Trigonal FeCo3Se8 from first principles

This crystal was modelled from FeCo3S8 (R-3) by replacing S by Se.

The geometry is from PBE (GPAW, 800 eV cutoff) under symmetry constraints. Single-point runs followed with PBE+U (VASP; U = 5.3 eV on Fe d, U = 5 eV on Co d). Values from the machine-learned potential PET-OMat-S follow a separate relaxation.

Computing times, on virtual CPUs of a shared server
Method | k-points | One run
PBE (GPAW) | 6×6×6 | 4.4 min on 8 CPUs
PBE+U (VASP) | 6×6×6 | not given
PET-OMat-S | n/a | under 1 s on 1 CPU
One run is the wall time to compute the 12-atom cell from scratch, at fixed geometry with those k-points, plus any analysis of its bands, orbitals and charges, which differs between methods.

The density of states is a broadened average over interpolated bands, and can be 20% or more from the value at the Fermi level itself. The spins were started parallel, and another order may lie lower.

Formation energy (eV/atom): PBE gives −0.291, PET-OMat-S gives −0.297
Spin moment per atom (μB): PBE gives 0.22, PBE+U gives 0.41
Volume per atom (Å³): PBE gives 16.55, PET-OMat-S gives 16.55
Bulk modulus (GPa): PET-OMat-S gives 110
Density of states within 0.4 eV of E_F (states/eV per atom): PBE gives 0.51, PBE+U gives 0.26

It has no band gap in PBE, and the states at the Fermi level are mainly Co d and Se p.

At 0 K, PET-OMat-S finds no imaginary vibration at the zone centre.

The crystal is trigonal (R-3). Its primitive cell in fractional coordinates:
a, b, c = 5.835, 5.835, 5.835 Å; α, β, γ = 89.85°, 89.85°, 89.85°
Se 0.3709 0.8765 0.1245
Se 0.1245 0.3709 0.8765
Se 0.8765 0.1245 0.3709
Se 0.625 0.625 0.625
Se 0.6291 0.1235 0.8755
Se 0.8755 0.6291 0.1235
Se 0.1235 0.8755 0.6291
Se 0.375 0.375 0.375
Fe 0 0 0
Co 0 0.5 0.5
Co 0.5 0 0.5
Co 0.5 0.5 0